Relaxed structures: K2H6CoP2O8

One point defect at a time was put into K2H6CoP2O8: H vacancy (next to 1 P); H vacancy (next to 1 O). The perfect cell has 38 atoms. Its lattice was held, and the atoms relaxed.

K2H6CoP2O8 (C2/m), spin-polarized, relaxed in r2SCAN:
{"group": "C2/m", "cell": {"a": 12.583, "b": 5.304, "c": 7.32, "beta": 116.0}, "sites": [["Co", "2a", 0, 0, 0], ["H", "4i", 0.23, 0, 0.6143], ["H", "8j", 0.0315, 0.1488, 0.3507], ["K", "4i", 0.1626, 0.5, 0.7867], ["O", "4i", 0.0154, 0, 0.7163], ["O", "4i", 0.078, 0.5, 0.366], ["O", "8j", 0.1343, 0.263, 0.1152], ["P", "4i", 0.1493, 0.5, 0.2427]]}

K2H6CoP2O8 (C2/m), spin-polarized, relaxed in PBEsol:
{"group": "C2/m", "cell": {"a": 12.573, "b": 5.266, "c": 7.334, "beta": 115.8}, "sites": [["Co", "2a", 0, 0, 0], ["H", "4i", 0.2289, 0, 0.6158], ["H", "8j", 0.0344, 0.1533, 0.3483], ["K", "4i", 0.1622, 0.5, 0.7867], ["O", "4i", 0.013, 0, 0.7176], ["O", "4i", 0.0776, 0.5, 0.3654], ["O", "8j", 0.1344, 0.2602, 0.1129], ["P", "4i", 0.1492, 0.5, 0.2408]]}

K2H6CoP2O8 (C2/m), spin-polarized, relaxed in r2SCAN+rVV10:
{"group": "C2/m", "cell": {"a": 12.498, "b": 5.28, "c": 7.242, "beta": 116.91}, "sites": [["Co", "2a", 0, 0, 0], ["H", "4i", 0.2264, 0, 0.6004], ["H", "8j", 0.0297, 0.1495, 0.3533], ["K", "4i", 0.1632, 0.5, 0.7921], ["O", "4i", 0.018, 0, 0.7165], ["O", "4i", 0.078, 0.5, 0.3712], ["O", "8j", 0.136, 0.2624, 0.1206], ["P", "4i", 0.1512, 0.5, 0.2503]]}

A neutral H vacancy (next to 1 P) in K2H6CoP2O8 (C2/m), 38-atom cell, spin-polarized, relaxed in r2SCAN:
37
Lattice="6.2915 -2.6521 0.0078 3.0741 2.6521 6.5831 -3.2173 -5.3042 6.5753" pbc="T T T"
O 5.227 -2.65 1.904
H 5.598 -3.447 2.335
H 5.611 -1.871 2.355
H 2.162 -2.669 2.513
O 3.257 -5.309 4.174
O 3.265 0.011 4.179
H 3.792 -3.46 4.27
H 3.788 -1.882 4.26
O 4.159 -2.667 4.71
P 1.966 -5.309 4.988
P 1.96 0.009 4.989
K -0.487 -2.644 5.161
K 5.812 -0.007 5.17
O 1.755 -6.562 5.836
O 1.743 -4.048 5.819
O 1.729 -1.254 5.831
O 8.031 -1.391 5.86
Co 3.086 -7.939 6.598
Co 3.072 -2.666 6.577
O 4.398 -4.044 7.329
O -1.886 -3.904 7.342
O 4.386 -1.259 7.311
O 4.394 1.252 7.325
K 0.343 -5.313 7.992
K 6.629 -2.646 7.992
P 4.183 -5.294 8.181
P 4.172 -0.008 8.16
O 1.969 -2.658 8.443
H 2.346 -3.446 8.886
H 2.342 -1.865 8.881
O 2.891 -5.287 8.992
O 2.883 -0.012 8.976
H 5.245 -5.283 9.118
H 3.978 -2.669 10.633
H 0.58 -3.418 10.853
H 0.583 -1.84 10.861
O 0.957 -2.633 11.298

A neutral H vacancy (next to 1 P) in K2H6CoP2O8 (C2/m), 38-atom cell, spin-polarized, relaxed in PBEsol (doubtful):
37
Lattice="6.2866 -2.6329 0.015 3.0792 2.6329 6.611 -3.2074 -5.2658 6.596" pbc="T T T"
Co 6.287 -2.633 0.025
O 5.253 -2.635 1.897
H 5.637 -3.44 2.335
H 5.639 -1.831 2.336
H 2.188 -2.637 2.509
O 3.263 -5.268 4.208
O 3.254 0.006 4.175
H 3.739 -3.452 4.316
H 3.732 -1.837 4.298
O 4.12 -2.637 4.743
P 1.965 -5.269 5.034
P 1.951 0.006 5.02
K -0.476 -2.599 5.181
K 5.808 -0.032 5.184
O 1.747 -6.531 5.881
O 1.744 -4.003 5.874
O 1.787 -1.276 5.885
O 8.074 -1.349 5.906
Co 3.076 -2.631 6.609
O 4.41 -3.998 7.347
O -1.883 -3.892 7.341
O 4.406 -1.269 7.34
O 4.399 1.258 7.341
K 0.345 -5.269 8.017
K 6.64 -2.632 8.042
P 4.186 -5.258 8.196
P 4.183 -0.006 8.185
O 2.018 -2.636 8.466
H 2.397 -3.45 8.898
H 2.402 -1.832 8.909
O 2.886 -5.246 9.017
O 2.891 -0.014 9.016
H 5.26 -5.257 9.142
H 3.968 -2.64 10.7
H 0.541 -3.424 10.905
H 0.548 -1.81 10.924
O 0.931 -2.625 11.35

A neutral H vacancy (next to 1 P) in K2H6CoP2O8 (C2/m), 38-atom cell, spin-polarized, relaxed in r2SCAN+rVV10:
37
Lattice="6.249 -2.6398 -0.0353 3.0085 2.6398 6.4407 -3.2405 -5.2796 6.476" pbc="T T T"
O 5.142 -2.636 1.826
H 5.512 -3.429 2.268
H 5.518 -1.854 2.281
H 2.134 -2.65 2.537
O 3.224 -5.283 4.039
O 3.233 0.006 4.045
H 3.767 -3.448 4.146
H 3.765 -1.871 4.138
O 4.131 -2.655 4.594
P 1.918 -5.284 4.831
P 1.915 0.006 4.834
K -0.529 -2.631 5.102
K 5.724 -0.008 5.066
O 1.696 -6.535 5.677
O 1.689 -4.027 5.666
O 7.933 -1.383 5.659
O 1.676 -1.252 5.682
Co 3.009 -2.655 6.435
Co 3.018 -7.902 6.45
O 4.325 -4.023 7.201
O -1.92 -3.889 7.247
O 4.313 -1.257 7.181
O 4.316 1.249 7.189
K 0.295 -5.289 7.804
K 6.543 -2.632 7.766
P 4.098 -5.272 8.048
P 4.089 -0.006 8.028
O 1.869 -2.645 8.274
H 2.241 -3.434 8.723
H 2.239 -1.853 8.718
O 2.791 -5.266 8.835
O 2.788 -0.011 8.824
H 5.145 -5.266 9.003
H 3.879 -2.651 10.318
H 0.534 -3.406 10.626
H 0.534 -1.829 10.634
O 0.904 -2.621 11.079

A neutral H vacancy (next to 1 P) in K2H6CoP2O8 (C2/m), 38-atom cell, spin-polarized, relaxed in HSE06 (doubtful):
37
Lattice="6.3334 -2.6654 0.0467 3.1351 2.6654 6.7534 -3.1983 -5.3309 6.7067" pbc="T T T"
O 5.306 -2.666 1.969
H 5.679 -3.461 2.394
H 5.688 -1.883 2.407
H 2.194 -2.671 2.499
O 3.283 -5.334 4.334
O 3.278 0.006 4.31
H 3.803 -3.482 4.43
H 3.796 -1.903 4.406
O 4.173 -2.683 4.852
P 2.007 -5.334 5.168
P 2.006 0.006 5.162
K -0.442 -2.644 5.26
K 5.892 -0.019 5.297
O 1.802 -6.588 6.008
O 1.798 -4.073 5.998
O 1.809 -1.261 6.003
O 8.144 -1.397 6.057
Co 3.14 -7.986 6.767
Co 3.135 -2.674 6.755
O 4.474 -4.072 7.512
O -1.861 -3.918 7.478
O 4.46 -1.26 7.495
O 4.46 1.252 7.497
K 0.38 -5.337 8.198
K 6.713 -2.662 8.247
P 4.252 -0.005 8.333
P 4.263 -5.324 8.354
O 2.082 -2.673 8.649
H 2.456 -3.466 9.078
H 2.455 -1.883 9.084
O 2.985 -5.315 9.183
O 2.98 -0.009 9.17
H 5.334 -5.32 9.281
H 4.07 -2.674 10.997
H 0.609 -3.421 11.124
H 0.615 -1.842 11.15
O 0.988 -2.642 11.569

A neutral H vacancy (next to 1 O) in K2H6CoP2O8 (C2/m), 38-atom cell, spin-polarized, relaxed in r2SCAN:
37
Lattice="6.2915 -2.6521 0.0078 3.0741 2.6521 6.5831 -3.2173 -5.3042 6.5753" pbc="T T T"
Co 6.115 -2.668 0.181
O 4.949 -2.662 1.641
H 2.201 -2.659 2.461
H 5.442 -2.686 2.47
H 0.937 -0.058 4.021
O 3.294 -0.012 4.147
O 3.317 -5.329 4.185
H 3.843 -3.495 4.248
H 3.823 -1.911 4.212
O 4.196 -2.686 4.676
P 2.012 -5.321 4.97
P 2.004 -0.025 4.952
K 5.798 -0.018 5.143
K -0.438 -2.691 5.193
O 8.055 -1.395 5.763
O 1.811 -1.266 5.821
O 1.812 -4.09 5.852
Co 3.121 -2.673 6.573
O 4.453 -4.076 7.267
O 4.429 -1.249 7.255
O 4.213 -6.586 7.4
O 4.2 1.254 7.42
K 0.39 -5.44 8.013
K 6.739 -2.57 8.023
P 4.152 -5.267 8.186
P 4.145 -0.071 8.194
O 1.998 -2.672 8.382
H 2.359 -3.484 8.821
H 2.365 -1.876 8.839
O 2.921 -5.076 9.048
H 5.267 -5.344 9.055
O 2.933 -0.266 9.079
H 4.035 -2.622 10.61
H 0.573 -3.447 10.973
H 0.592 -1.875 10.991
O 0.909 -2.671 11.465
O 4.829 -3.956 12.342

A neutral H vacancy (next to 1 O) in K2H6CoP2O8 (C2/m), 38-atom cell, spin-polarized, relaxed in PBEsol:
37
Lattice="6.2866 -2.6329 0.015 3.0792 2.6329 6.611 -3.2074 -5.2658 6.596" pbc="T T T"
Co 6.102 -2.647 0.195
O 4.922 -2.645 1.646
H 2.239 -2.691 2.456
H 5.42 -2.651 2.485
H 0.925 -0.109 4.035
O 3.324 -5.252 4.202
O 3.302 -0.056 4.172
H 3.792 -3.489 4.293
H 3.774 -1.856 4.273
O 4.152 -2.661 4.722
P 2.011 -5.261 4.995
P 1.999 -0.05 4.979
K -0.446 -2.69 5.212
K 5.807 -0.005 5.16
O 8.036 -1.388 5.78
O 1.817 -4.032 5.903
O 1.805 -1.29 5.87
Co 3.13 -2.654 6.602
O 4.465 -4.02 7.268
O 4.436 -1.262 7.251
O 4.237 -6.543 7.451
O 4.219 1.252 7.476
K 0.413 -5.426 8.053
K 6.771 -2.526 8.06
P 4.173 -5.209 8.216
P 4.165 -0.09 8.224
O 2.059 -2.653 8.379
H 2.418 -3.491 8.825
H 2.425 -1.83 8.843
H 5.308 -5.256 9.084
O 2.942 -4.993 9.09
O 2.955 -0.317 9.125
H 4.027 -2.555 10.658
H 0.547 -3.446 11.03
H 0.563 -1.852 11.038
O 0.917 -2.655 11.501
O 4.828 -3.927 12.38

A neutral H vacancy (next to 1 O) in K2H6CoP2O8 (C2/m), 38-atom cell, spin-polarized, relaxed in r2SCAN+rVV10:
37
Lattice="6.249 -2.6398 -0.0353 3.0085 2.6398 6.4407 -3.2405 -5.2796 6.476" pbc="T T T"
Co 6.072 -2.657 0.133
O 4.888 -2.652 1.578
H 5.368 -2.642 2.416
H 2.176 -2.646 2.484
H 0.891 -0.066 3.859
O 3.249 -0.016 4.013
O 3.285 -5.305 4.053
H 3.82 -3.472 4.117
H 3.792 -1.889 4.092
O 4.165 -2.665 4.558
P 1.968 -5.295 4.816
P 1.949 -0.027 4.802
K -0.48 -2.679 5.142
K 5.707 -0.011 5.053
O 7.951 -1.384 5.565
O 1.76 -4.068 5.701
O 1.752 -1.262 5.678
Co 3.056 -2.662 6.433
O 4.381 -4.055 7.141
O 4.356 -1.253 7.127
O 4.147 -6.562 7.264
O 4.127 1.245 7.278
K 0.327 -5.408 7.82
K 6.649 -2.564 7.799
P 4.069 -5.247 8.055
P 4.064 -0.074 8.062
O 1.894 -2.663 8.221
H 2.253 -3.476 8.662
H 2.261 -1.869 8.684
H 5.167 -5.322 8.946
O 2.818 -5.062 8.89
O 2.84 -0.267 8.93
H 3.936 -2.608 10.3
H 0.513 -3.435 10.74
H 0.539 -1.862 10.762
O 0.848 -2.661 11.24
O 4.712 -3.941 12.045

A neutral H vacancy (next to 1 O) in K2H6CoP2O8 (C2/m), 38-atom cell, spin-polarized, relaxed in HSE06:
37
Lattice="6.3334 -2.6654 0.0467 3.1351 2.6654 6.7534 -3.1983 -5.3309 6.7067" pbc="T T T"
Co 6.139 -2.68 0.232
O 5.026 -2.671 1.69
H 2.229 -2.633 2.437
H 5.52 -2.702 2.514
H 0.974 0.002 4.208
O 3.342 -5.38 4.348
H 3.823 -1.958 4.343
O 3.326 0.031 4.298
H 3.853 -3.536 4.404
O 4.223 -2.72 4.793
P 2.049 -5.367 5.148
P 2.054 0.001 5.124
K 5.879 -0.038 5.243
K -0.384 -2.689 5.262
O 1.846 -4.131 6.01
O 8.162 -1.39 5.993
O 1.861 -1.25 5.963
Co 3.191 -2.687 6.742
O 4.544 -4.128 7.43
O 4.524 -1.225 7.416
O 4.248 -6.632 7.574
O 4.244 1.276 7.596
K 0.449 -5.442 8.239
P 4.233 -5.306 8.35
K 6.821 -2.601 8.276
P 4.226 -0.058 8.354
O 2.104 -2.683 8.583
H 2.473 -3.491 9.011
H 2.476 -1.884 9.024
H 5.361 -5.415 9.196
O 3.029 -5.092 9.239
O 3.035 -0.275 9.26
H 4.125 -2.686 10.968
H 0.617 -3.455 11.284
H 0.635 -1.878 11.306
O 0.942 -2.678 11.778
O 4.944 -3.989 12.699
